Tetragonal NaReO4 from first principles

This crystal was derived from CsReO4 (I41/amd) by replacing Cs by Na.

Structure relaxed by PBEsol in the program VASP. Also run on that structure: the hybrid PBE0 (Quantum ESPRESSO). Relaxed separately: the machine-learned potential MACE-MPA-0.

Computing times, on virtual CPUs of a shared Intel Xeon server
Method | k-points | One run
PBEsol (VASP) | 5×5×5 | not given
r2SCAN+rVV10 (VASP) | 5×5×5 | not given
PBE0 (Quantum ESPRESSO) | 3×3×3 | 11 min on 16 CPUs
MACE-MPA-0 | n/a | under 1 s on 1 CPU
One run is the wall time to compute the 12-atom cell from scratch, at fixed geometry with those k-points, plus any analysis of its bands, orbitals and charges, which differs between methods.

The cell's proportions changed by 46% as it relaxed. A machine-learned potential finds that this structure, once disturbed, distorts and gains at least 16 meV per atom. Spin-orbit coupling is left out of the properties listed below, though the crystal holds Re.

The crystal is tetragonal (I41/amd). Its primitive cell in POSCAR format:
NaReO4
1.0
0 -6.1809 0
-6.1809 0 0
3.0904 -3.0904 -5.2341
O Na Re
8 2 2
Direct
0.5769 0.1537 0.3075
0.5963 0.1731 0.8075
0.5963 0.6344 0.8075
0.1731 0.5963 0.1925
0.6344 0.5963 0.1925
0.1537 0.5769 0.6925
0.1537 0.1156 0.6925
0.1156 0.1537 0.3075
0.75 0.75 0.5
0 0 0
0.5 0.5 0
0.25 0.25 0.5

Na has 4 O at 2.32 Å; Re has 4 O at 1.75 Å.

At 0 K, PBEsol finds it unstable, with imaginary vibration at the zone centre (down to 58i cm⁻¹).

Property | Method and value
Band gap (eV) | PBEsol gives 3.95, PBE0 gives 6.24
Formation energy (eV/atom) | PBEsol gives −1.744, MACE-MPA-0 gives −1.950
Volume per atom (Å³) | PBEsol gives 16.66, MACE-MPA-0 gives 17.53
Mean static permittivity | PBEsol gives 4.8
Harmonic-mean hole mass (m_e) | PBEsol gives 2.85

In PBEsol the gap is direct; the valence edge is mainly O p; the conduction edge is mainly Re d and O p.

A sample of this composition has been made, with a cell that fits I41/a (Chay et al., 2019).